Relaxed structures: Hg4Zn3Se2Te5

Biaxial strain was applied to Hg4Zn3Se2Te5 in the (11-20) plane. Positive strain is tensile. Indices refer to the conventional cell of the ordered crystal (R3m). The atoms and the rest of the lattice relaxed, so that the only stress is the imposed one.

Hg4Zn3Se2Te5 (R3m), relaxed in GAM (VASP):
{"group": "R3m", "cell": {"a": 4.585, "c": 78.653}, "sites": [["Hg", "3a", 0, 0, 0.0025], ["Hg", "3a", 0, 0, 0.1403], ["Hg", "3a", 0, 0, 0.5719], ["Hg", "3a", 0, 0, 0.8584], ["Se", "3a", 0, 0, 0.7492], ["Se", "3a", 0, 0, 0.8932], ["Te", "3a", 0, 0, 0.0394], ["Te", "3a", 0, 0, 0.1772], ["Te", "3a", 0, 0, 0.3211], ["Te", "3a", 0, 0, 0.4592], ["Te", "3a", 0, 0, 0.6091], ["Zn", "3a", 0, 0, 0.2866], ["Zn", "3a", 0, 0, 0.4248], ["Zn", "3a", 0, 0, 0.7171]]}

Hg4Zn3Se2Te5 (R3m), relaxed in r2SCAN+SOC (our DFT code):
{"group": "R3m", "cell": {"a": 4.413, "c": 76.095}, "sites": [["Hg", "3a", 0, 0, 0.1412], ["Hg", "3a", 0, 0, 0.4283], ["Hg", "3a", 0, 0, 0.8594], ["Hg", "3a", 0, 0, 0.9973], ["Se", "3a", 0, 0, 0.1066], ["Se", "3a", 0, 0, 0.2506], ["Te", "3a", 0, 0, 0.3911], ["Te", "3a", 0, 0, 0.5409], ["Te", "3a", 0, 0, 0.6789], ["Te", "3a", 0, 0, 0.8228], ["Te", "3a", 0, 0, 0.9606], ["Zn", "3a", 0, 0, 0.2829], ["Zn", "3a", 0, 0, 0.5756], ["Zn", "3a", 0, 0, 0.7136]]}

Hg4Zn3Se2Te5 (R3m), relaxed in HSE06 (our DFT code):
{"group": "R3m", "cell": {"a": 4.434, "c": 76.168}, "sites": [["Hg", "3a", 0, 0, 0.0025], ["Hg", "3a", 0, 0, 0.1407], ["Hg", "3a", 0, 0, 0.5716], ["Hg", "3a", 0, 0, 0.8585], ["Se", "3a", 0, 0, 0.7495], ["Se", "3a", 0, 0, 0.8933], ["Te", "3a", 0, 0, 0.0392], ["Te", "3a", 0, 0, 0.1774], ["Te", "3a", 0, 0, 0.3211], ["Te", "3a", 0, 0, 0.4595], ["Te", "3a", 0, 0, 0.6087], ["Zn", "3a", 0, 0, 0.2863], ["Zn", "3a", 0, 0, 0.4248], ["Zn", "3a", 0, 0, 0.717]]}

Hg4Zn3Se2Te5 (R3m), relaxed in HISS+SOC (our DFT code):
{"group": "R3m", "cell": {"a": 4.396, "c": 75.509}, "sites": [["Hg", "3a", 0, 0, 0.1415], ["Hg", "3a", 0, 0, 0.4286], ["Hg", "3a", 0, 0, 0.8592], ["Hg", "3a", 0, 0, 0.9976], ["Se", "3a", 0, 0, 0.1067], ["Se", "3a", 0, 0, 0.2504], ["Te", "3a", 0, 0, 0.3915], ["Te", "3a", 0, 0, 0.5403], ["Te", "3a", 0, 0, 0.6789], ["Te", "3a", 0, 0, 0.8225], ["Te", "3a", 0, 0, 0.9609], ["Zn", "3a", 0, 0, 0.283], ["Zn", "3a", 0, 0, 0.5751], ["Zn", "3a", 0, 0, 0.7138]]}

Hg4Zn3Se2Te5 (R3m), relaxed in LDA (CP2K):
{"group": "R3m", "cell": {"a": 4.356, "c": 75.144}, "sites": [["Hg", "3a", 0, 0, 0.0028], ["Hg", "3a", 0, 0, 0.1405], ["Hg", "3a", 0, 0, 0.5718], ["Hg", "3a", 0, 0, 0.8589], ["Se", "3a", 0, 0, 0.7494], ["Se", "3a", 0, 0, 0.8935], ["Te", "3a", 0, 0, 0.0396], ["Te", "3a", 0, 0, 0.1771], ["Te", "3a", 0, 0, 0.321], ["Te", "3a", 0, 0, 0.4588], ["Te", "3a", 0, 0, 0.609], ["Zn", "3a", 0, 0, 0.2864], ["Zn", "3a", 0, 0, 0.4241], ["Zn", "3a", 0, 0, 0.7171]]}

Hg4Zn3Se2Te5 (R3m), +0.8% biaxial strain in the (11-20) plane, relaxed in r2SCAN (our DFT code):
{"group": "Cm", "cell": {"a": 7.719, "b": 4.389, "c": 25.754, "beta": 95.73}, "sites": [["Hg", "2a", 0.0051, 0, 0.0084], ["Hg", "2a", 0.073, 0.5, 0.7159], ["Hg", "2a", 0.1431, 0, 0.4218], ["Hg", "2a", 0.3607, 0.5, 0.5764], ["Se", "2a", 0.2484, 0.5, 0.2476], ["Se", "2a", 0.3921, 0.5, 0.6799], ["Te", "2a", 0.038, 0, 0.1182], ["Te", "2a", 0.1077, 0.5, 0.8268], ["Te", "2a", 0.1761, 0, 0.5312], ["Te", "2a", 0.3206, 0, 0.963], ["Te", "2a", 0.4588, 0, 0.3766], ["Zn", "2a", 0.217, 0.5, 0.1514], ["Zn", "2a", 0.2866, 0, 0.8596], ["Zn", "2a", 0.4229, 0, 0.2733]]}

Hg4Zn3Se2Te5 (R3m), +0.8% biaxial strain in the (11-20) plane, relaxed in PBEsol (our DFT code):
{"group": "Cm", "cell": {"a": 7.659, "b": 4.352, "c": 25.516, "beta": 95.74}, "sites": [["Hg", "2a", 0.0048, 0, 0.0083], ["Hg", "2a", 0.073, 0.5, 0.7157], ["Hg", "2a", 0.1426, 0, 0.4218], ["Hg", "2a", 0.3608, 0.5, 0.5764], ["Se", "2a", 0.2487, 0.5, 0.248], ["Se", "2a", 0.392, 0.5, 0.68], ["Te", "2a", 0.0381, 0, 0.1181], ["Te", "2a", 0.1077, 0.5, 0.8268], ["Te", "2a", 0.176, 0, 0.5312], ["Te", "2a", 0.3204, 0, 0.9631], ["Te", "2a", 0.4585, 0, 0.3769], ["Zn", "2a", 0.2172, 0.5, 0.1513], ["Zn", "2a", 0.2868, 0, 0.8595], ["Zn", "2a", 0.4234, 0, 0.273]]}

Hg4Zn3Se2Te5 (R3m), +0.8% biaxial strain in the (11-20) plane, relaxed in HSE06 (our DFT code):
{"group": "Cm", "cell": {"a": 7.742, "b": 4.407, "c": 25.718, "beta": 95.76}, "sites": [["Hg", "2a", 0.0044, 0, 0.0075], ["Hg", "2a", 0.0723, 0.5, 0.715], ["Hg", "2a", 0.1432, 0, 0.4222], ["Hg", "2a", 0.3596, 0.5, 0.5755], ["Se", "2a", 0.2486, 0.5, 0.2482], ["Se", "2a", 0.3923, 0.5, 0.6797], ["Te", "2a", 0.038, 0, 0.1174], ["Te", "2a", 0.1078, 0.5, 0.8259], ["Te", "2a", 0.1765, 0, 0.532], ["Te", "2a", 0.3207, 0, 0.9632], ["Te", "2a", 0.4595, 0, 0.3785], ["Zn", "2a", 0.2171, 0.5, 0.1512], ["Zn", "2a", 0.2868, 0, 0.8591], ["Zn", "2a", 0.4232, 0, 0.2746]]}

Hg4Zn3Se2Te5 (R3m), +1.6% biaxial strain in the (11-20) plane, relaxed in r2SCAN (our DFT code):
{"group": "Cm", "cell": {"a": 7.781, "b": 4.358, "c": 25.958, "beta": 95.73}, "sites": [["Hg", "2a", 0.0072, 0, 0.0085], ["Hg", "2a", 0.0742, 0.5, 0.7161], ["Hg", "2a", 0.1454, 0, 0.422], ["Hg", "2a", 0.3623, 0.5, 0.5766], ["Se", "2a", 0.2475, 0.5, 0.2473], ["Se", "2a", 0.3912, 0.5, 0.6796], ["Te", "2a", 0.0369, 0, 0.1179], ["Te", "2a", 0.1066, 0.5, 0.8266], ["Te", "2a", 0.1752, 0, 0.531], ["Te", "2a", 0.3202, 0, 0.9628], ["Te", "2a", 0.4585, 0, 0.3765], ["Zn", "2a", 0.2171, 0.5, 0.1515], ["Zn", "2a", 0.2868, 0, 0.8598], ["Zn", "2a", 0.4208, 0, 0.2735]]}

Hg4Zn3Se2Te5 (R3m), +1.6% biaxial strain in the (11-20) plane, relaxed in PBEsol (our DFT code):
{"group": "Cm", "cell": {"a": 7.72, "b": 4.322, "c": 25.719, "beta": 95.74}, "sites": [["Hg", "2a", 0.1379, 0, 0.4234], ["Hg", "2a", 0.3554, 0.5, 0.5779], ["Hg", "2a", 0.4259, 0, 0.2841], ["Hg", "2a", 0.4934, 0.5, 0.9916], ["Se", "2a", 0.1089, 0, 0.3203], ["Se", "2a", 0.2522, 0, 0.7523], ["Te", "2a", 0.042, 0.5, 0.6232], ["Te", "2a", 0.1802, 0.5, 0.037], ["Te", "2a", 0.325, 0.5, 0.4689], ["Te", "2a", 0.3933, 0, 0.1734], ["Te", "2a", 0.4629, 0.5, 0.8822], ["Zn", "2a", 0.0778, 0.5, 0.7267], ["Zn", "2a", 0.2127, 0.5, 0.1403], ["Zn", "2a", 0.2824, 0, 0.8486]]}

Hg4Zn3Se2Te5 (R3m), +1.6% biaxial strain in the (11-20) plane, relaxed in HSE06 (our DFT code):
{"group": "Cm", "cell": {"a": 7.804, "b": 4.381, "c": 25.922, "beta": 95.76}, "sites": [["Hg", "2a", 0.0059, 0, 0.0075], ["Hg", "2a", 0.0728, 0.5, 0.7153], ["Hg", "2a", 0.1449, 0, 0.4225], ["Hg", "2a", 0.3605, 0.5, 0.5756], ["Se", "2a", 0.2481, 0.5, 0.2478], ["Se", "2a", 0.3916, 0.5, 0.6795], ["Te", "2a", 0.0376, 0, 0.1171], ["Te", "2a", 0.1073, 0.5, 0.8258], ["Te", "2a", 0.1755, 0, 0.5319], ["Te", "2a", 0.3204, 0, 0.9631], ["Te", "2a", 0.459, 0, 0.3785], ["Zn", "2a", 0.2177, 0.5, 0.1512], ["Zn", "2a", 0.2875, 0, 0.8594], ["Zn", "2a", 0.4213, 0, 0.2749]]}

Hg4Zn3Se2Te5 (R3m), +2.4% biaxial strain in the (11-20) plane, relaxed in r2SCAN (our DFT code):
{"group": "Cm", "cell": {"a": 7.842, "b": 4.33, "c": 26.163, "beta": 95.73}, "sites": [["Hg", "2a", 0.0093, 0, 0.0086], ["Hg", "2a", 0.0753, 0.5, 0.7163], ["Hg", "2a", 0.1472, 0, 0.4222], ["Hg", "2a", 0.3638, 0.5, 0.5768], ["Se", "2a", 0.2468, 0.5, 0.247], ["Se", "2a", 0.3904, 0.5, 0.6794], ["Te", "2a", 0.0363, 0, 0.1177], ["Te", "2a", 0.1059, 0.5, 0.8265], ["Te", "2a", 0.1744, 0, 0.5308], ["Te", "2a", 0.32, 0, 0.9627], ["Te", "2a", 0.4579, 0, 0.3765], ["Zn", "2a", 0.2175, 0.5, 0.1516], ["Zn", "2a", 0.2872, 0, 0.8601], ["Zn", "2a", 0.4181, 0, 0.2738]]}

Hg4Zn3Se2Te5 (R3m), +2.4% biaxial strain in the (11-20) plane, relaxed in PBEsol (our DFT code):
{"group": "Cm", "cell": {"a": 7.781, "b": 4.294, "c": 25.921, "beta": 95.74}, "sites": [["Hg", "2a", 0.1366, 0, 0.4232], ["Hg", "2a", 0.3538, 0.5, 0.5777], ["Hg", "2a", 0.4248, 0, 0.284], ["Hg", "2a", 0.4918, 0.5, 0.9915], ["Se", "2a", 0.1097, 0, 0.3206], ["Se", "2a", 0.2529, 0, 0.7526], ["Te", "2a", 0.0427, 0.5, 0.6231], ["Te", "2a", 0.1808, 0.5, 0.0372], ["Te", "2a", 0.3259, 0.5, 0.469], ["Te", "2a", 0.394, 0, 0.1737], ["Te", "2a", 0.4635, 0.5, 0.8824], ["Zn", "2a", 0.0795, 0.5, 0.7264], ["Zn", "2a", 0.2122, 0.5, 0.1401], ["Zn", "2a", 0.2818, 0, 0.8485]]}

Hg4Zn3Se2Te5 (R3m), +2.4% biaxial strain in the (11-20) plane, relaxed in GAM (VASP):
{"group": "Cm", "cell": {"a": 8.131, "b": 4.499, "c": 26.981, "beta": 95.77}, "sites": [["Hg", "2a", 0.0105, 0, 0.0078], ["Hg", "2a", 0.074, 0.5, 0.7158], ["Hg", "2a", 0.1432, 0, 0.4215], ["Hg", "2a", 0.3625, 0.5, 0.5756], ["Se", "2a", 0.2499, 0.5, 0.2469], ["Se", "2a", 0.3922, 0.5, 0.6792], ["Te", "2a", 0.0424, 0, 0.1177], ["Te", "2a", 0.1078, 0.5, 0.8266], ["Te", "2a", 0.175, 0, 0.5313], ["Te", "2a", 0.3226, 0, 0.9629], ["Te", "2a", 0.4558, 0, 0.3775], ["Zn", "2a", 0.2207, 0.5, 0.1519], ["Zn", "2a", 0.2856, 0, 0.8599], ["Zn", "2a", 0.4077, 0, 0.2755]]}

Hg4Zn3Se2Te5 (R3m), +2.4% biaxial strain in the (11-20) plane, relaxed in r2SCAN+SOC (our DFT code):
{"group": "Cm", "cell": {"a": 7.827, "b": 4.324, "c": 26.104, "beta": 95.74}, "sites": [["Hg", "2a", 0.0088, 0, 0.0084], ["Hg", "2a", 0.0753, 0.5, 0.7158], ["Hg", "2a", 0.147, 0, 0.4226], ["Hg", "2a", 0.3633, 0.5, 0.5769], ["Se", "2a", 0.2468, 0.5, 0.2473], ["Se", "2a", 0.3907, 0.5, 0.6793], ["Te", "2a", 0.0362, 0, 0.1174], ["Te", "2a", 0.1059, 0.5, 0.826], ["Te", "2a", 0.1745, 0, 0.5311], ["Te", "2a", 0.3198, 0, 0.9628], ["Te", "2a", 0.458, 0, 0.3772], ["Zn", "2a", 0.2175, 0.5, 0.1515], ["Zn", "2a", 0.2874, 0, 0.8598], ["Zn", "2a", 0.4187, 0, 0.274]]}

Hg4Zn3Se2Te5 (R3m), +2.4% biaxial strain in the (11-20) plane, relaxed in HSE06 (our DFT code):
{"group": "Cm", "cell": {"a": 7.865, "b": 4.355, "c": 26.126, "beta": 95.76}, "sites": [["Hg", "2a", 0.1379, 0, 0.4242], ["Hg", "2a", 0.3537, 0.5, 0.5773], ["Hg", "2a", 0.4267, 0, 0.2845], ["Hg", "2a", 0.4923, 0.5, 0.9925], ["Se", "2a", 0.1092, 0, 0.3208], ["Se", "2a", 0.2524, 0, 0.7524], ["Te", "2a", 0.0418, 0.5, 0.6216], ["Te", "2a", 0.1798, 0.5, 0.037], ["Te", "2a", 0.3252, 0.5, 0.4683], ["Te", "2a", 0.3932, 0, 0.1744], ["Te", "2a", 0.4626, 0.5, 0.8831], ["Zn", "2a", 0.0815, 0.5, 0.7249], ["Zn", "2a", 0.2121, 0.5, 0.1404], ["Zn", "2a", 0.2816, 0, 0.8487]]}

Hg4Zn3Se2Te5 (R3m), +2.4% biaxial strain in the (11-20) plane, relaxed in HISS+SOC (our DFT code):
{"group": "Cm", "cell": {"a": 7.798, "b": 4.319, "c": 25.901, "beta": 95.76}, "sites": [["Hg", "2a", 0.0076, 0, 0.0073], ["Hg", "2a", 0.0731, 0.5, 0.715], ["Hg", "2a", 0.1464, 0, 0.4231], ["Hg", "2a", 0.3612, 0.5, 0.5757], ["Se", "2a", 0.248, 0.5, 0.2478], ["Se", "2a", 0.3908, 0.5, 0.6791], ["Te", "2a", 0.0372, 0, 0.1165], ["Te", "2a", 0.1066, 0.5, 0.8249], ["Te", "2a", 0.1745, 0, 0.5321], ["Te", "2a", 0.3202, 0, 0.9631], ["Te", "2a", 0.4585, 0, 0.3792], ["Zn", "2a", 0.2185, 0.5, 0.1512], ["Zn", "2a", 0.2879, 0, 0.8593], ["Zn", "2a", 0.4195, 0, 0.2756]]}

Hg4Zn3Se2Te5 (R3m), +2.4% biaxial strain in the (11-20) plane, relaxed in LDA (CP2K):
{"group": "Cm", "cell": {"a": 7.726, "b": 4.262, "c": 25.778, "beta": 95.73}, "sites": [["Hg", "2a", 0.1364, 0, 0.4227], ["Hg", "2a", 0.3537, 0.5, 0.5777], ["Hg", "2a", 0.4243, 0, 0.2841], ["Hg", "2a", 0.4917, 0.5, 0.9913], ["Se", "2a", 0.1093, 0, 0.3203], ["Se", "2a", 0.2532, 0, 0.7527], ["Te", "2a", 0.0428, 0.5, 0.6236], ["Te", "2a", 0.181, 0.5, 0.0374], ["Te", "2a", 0.3259, 0.5, 0.469], ["Te", "2a", 0.3941, 0, 0.1736], ["Te", "2a", 0.4639, 0.5, 0.8822], ["Zn", "2a", 0.0792, 0.5, 0.7268], ["Zn", "2a", 0.2124, 0.5, 0.1402], ["Zn", "2a", 0.2822, 0, 0.8485]]}

Hg4Zn3Se2Te5 (R3m), +2.4% biaxial strain in the (11-20) plane, other dimensions held, relaxed in r2SCAN (our DFT code):
{"group": "Cm", "cell": {"a": 7.842, "b": 4.421, "c": 26.163, "beta": 95.73}, "sites": [["Hg", "2a", 0.0061, 0, 0.0081], ["Hg", "2a", 0.0734, 0.5, 0.7158], ["Hg", "2a", 0.1434, 0, 0.4219], ["Hg", "2a", 0.3614, 0.5, 0.5762], ["Se", "2a", 0.2481, 0.5, 0.2473], ["Se", "2a", 0.392, 0.5, 0.6795], ["Te", "2a", 0.0382, 0, 0.1178], ["Te", "2a", 0.1078, 0.5, 0.8266], ["Te", "2a", 0.1758, 0, 0.5312], ["Te", "2a", 0.3207, 0, 0.9631], ["Te", "2a", 0.458, 0, 0.377], ["Zn", "2a", 0.2175, 0.5, 0.1515], ["Zn", "2a", 0.2872, 0, 0.8599], ["Zn", "2a", 0.4203, 0, 0.274]]}

Hg4Zn3Se2Te5 (R3m), +2.4% biaxial strain in the (11-20) plane, other dimensions held, relaxed in PBEsol (our DFT code):
{"group": "Cm", "cell": {"a": 7.781, "b": 4.387, "c": 25.921, "beta": 95.74}, "sites": [["Hg", "2a", 0.1385, 0, 0.4238], ["Hg", "2a", 0.357, 0.5, 0.578], ["Hg", "2a", 0.4266, 0, 0.2845], ["Hg", "2a", 0.4944, 0.5, 0.9921], ["Se", "2a", 0.1081, 0, 0.3205], ["Se", "2a", 0.2518, 0, 0.7524], ["Te", "2a", 0.0421, 0.5, 0.6225], ["Te", "2a", 0.1797, 0.5, 0.0368], ["Te", "2a", 0.3242, 0.5, 0.4686], ["Te", "2a", 0.3922, 0, 0.1735], ["Te", "2a", 0.4619, 0.5, 0.8823], ["Zn", "2a", 0.0784, 0.5, 0.7261], ["Zn", "2a", 0.2127, 0.5, 0.1403], ["Zn", "2a", 0.2824, 0, 0.8486]]}

Hg4Zn3Se2Te5 (R3m), +2.4% biaxial strain in the (11-20) plane, other dimensions held, relaxed in HSE06 (our DFT code):
{"group": "Cm", "cell": {"a": 7.865, "b": 4.435, "c": 26.126, "beta": 95.76}, "sites": [["Hg", "2a", 0.1398, 0, 0.4246], ["Hg", "2a", 0.3564, 0.5, 0.5776], ["Hg", "2a", 0.4278, 0, 0.2849], ["Hg", "2a", 0.4947, 0.5, 0.9929], ["Se", "2a", 0.108, 0, 0.3207], ["Se", "2a", 0.2514, 0, 0.7522], ["Te", "2a", 0.0412, 0.5, 0.6211], ["Te", "2a", 0.1792, 0.5, 0.0367], ["Te", "2a", 0.324, 0.5, 0.4679], ["Te", "2a", 0.3921, 0, 0.1743], ["Te", "2a", 0.4614, 0.5, 0.883], ["Zn", "2a", 0.0794, 0.5, 0.7247], ["Zn", "2a", 0.2126, 0.5, 0.1405], ["Zn", "2a", 0.282, 0, 0.8488]]}
